Relaxed structures: La3ZnIn2

Films of La3ZnIn2 were cut with (10-10) or (11-20) faces. Each has the bulk's composition, and bare surfaces. Indices refer to the conventional cell of the ordered crystal (P-3m1). On the cubic axes of the simpler crystal in which Zn and In aren't told apart, (10-10) is of the type {211} and (11-20) is of the type {110}. The in-plane lattice was held at the bulk's, and all atoms relaxed.

The (11-20) surface of La3ZnIn2 (P-3m1), 8.1 Å film, relaxed in r2SCAN:
36
Lattice="13.5346 0 0 0 9.5695 0 0 0 18.4263" pbc="T T F"
In 6.767 4.785 6.149
In 0 4.785 6.323
La 5.488 1.626 6.476
In 8.841 1.695 6.478
La 3.381 4.767 6.506
La 10.153 4.802 6.506
In 4.693 7.874 6.478
La 8.047 7.943 6.476
La 12.296 1.644 6.612
La 1.238 7.925 6.612
Zn 2.128 1.603 6.844
Zn 11.407 7.967 6.844
In 0 0 9.213
In 6.767 0 9.213
La 10.221 0.182 9.213
In 4.236 3.101 9.213
La 0.875 3.249 9.213
La 7.76 3.34 9.213
Zn 11.089 3.341 9.213
Zn 2.446 6.229 9.213
La 5.774 6.229 9.213
La 12.66 6.321 9.213
In 9.298 6.469 9.213
La 3.313 9.387 9.213
Zn 2.128 1.603 11.583
Zn 11.407 7.967 11.583
La 12.296 1.644 11.814
La 1.238 7.925 11.814
In 8.841 1.695 11.948
La 3.381 4.767 11.92
La 10.153 4.802 11.92
In 4.693 7.874 11.948
La 5.488 1.626 11.95
La 8.047 7.943 11.95
In 0 4.785 12.104
In 6.767 4.785 12.277

The (11-20) surface of La3ZnIn2 (P-3m1), 8.1 Å film, relaxed in PBEsol:
36
Lattice="13.3228 0 0 0 9.3986 0 0 0 18.4263" pbc="T T F"
In 6.661 4.699 6.23
In 0 4.699 6.334
La 5.358 1.581 6.533
In 8.681 1.696 6.528
La 3.31 4.643 6.523
La 10.013 4.756 6.523
In 4.642 7.702 6.528
La 7.965 7.818 6.533
La 12.073 1.631 6.68
La 1.25 7.767 6.68
Zn 2.078 1.582 6.9
Zn 11.244 7.817 6.9
In 0 0 9.213
In 6.661 0 9.213
La 10.066 0.196 9.213
In 4.134 3.054 9.213
La 0.815 3.205 9.213
La 7.616 3.294 9.213
Zn 10.871 3.321 9.213
Zn 2.452 6.078 9.213
La 5.707 6.105 9.213
La 12.508 6.193 9.213
In 9.188 6.345 9.213
La 3.256 9.203 9.213
Zn 2.078 1.582 11.527
Zn 11.244 7.817 11.527
La 12.073 1.631 11.746
La 1.25 7.767 11.746
La 5.358 1.581 11.893
In 8.681 1.696 11.898
La 3.31 4.643 11.903
La 10.013 4.756 11.903
In 4.642 7.702 11.898
La 7.965 7.818 11.893
In 0 4.699 12.093
In 6.661 4.699 12.196
